ScGa5N6 (P3m1)

This crystal was derived from InGa5N6 (P3m1; itself made from GaN by substitution) by replacing In by Sc.

How was it computed?
Structure relaxed by LDA in the program ABINIT. Also run on that structure: the hybrid HSE06 (VASP). Relaxed separately: the machine-learned potential PET-MAD-S 1.6.

Computing times, on virtual CPUs of a shared server
Method | k-points | One run
LDA (ABINIT) | 9×9×2 | 5.6 min on 16 CPUs
r2SCAN (GPAW) | 9×9×2 | not given
HSE06 (VASP) | 5×5×1 | not given
PET-MAD-S 1.6 | n/a | under 1 s on 1 CPU
One run is the wall time to compute the 12-atom cell from scratch, at fixed geometry with those k-points, plus any analysis of its bands, orbitals and charges, which differs between methods.

Where are the atoms?
The crystal is trigonal (P3m1). Its primitive cell in extended XYZ format, in Å:
12
Lattice="3.1946 0 0 -1.5973 2.7666 0 0 0 15.597" pbc="T T T"
N 0 0 4.586
N 1.597 0.922 2.04
N 0 0 9.684
N 1.597 0.922 7.135
N 0 0 15.076
N 1.597 0.922 12.211
Ga 0 0 2.645
Ga 1.597 0.922 5.195
Ga 0 0 7.744
Ga 1.597 0.922 10.293
Ga 1.597 0.922 0.099
Sc 0 0 12.975

Sc has 4 N at 2.00 to 2.10 Å; Ga has 4 N at 1.92 to 1.95 Å.

What is known of its stability?
At 0 K, PET-MAD-S 1.6 finds no imaginary vibration in a supercell of 48 atoms.

What does the calculation predict?
Property | Method and value
Band gap (eV) | LDA gives 2.29, HSE06 gives 3.53
Formation energy (eV/atom) | LDA gives −0.984, PET-MAD-S 1.6 gives −0.848
Volume per atom (Å³) | LDA gives 11.49, PET-MAD-S 1.6 gives 11.87
Bulk modulus (GPa) | PET-MAD-S 1.6 gives 177

In LDA the gap is direct; the valence edge is mainly N p; the conduction edge is mainly N s and Ga s. The tight-binding model GFN1-xTB has no result, as it relaxes the crystal to another structure.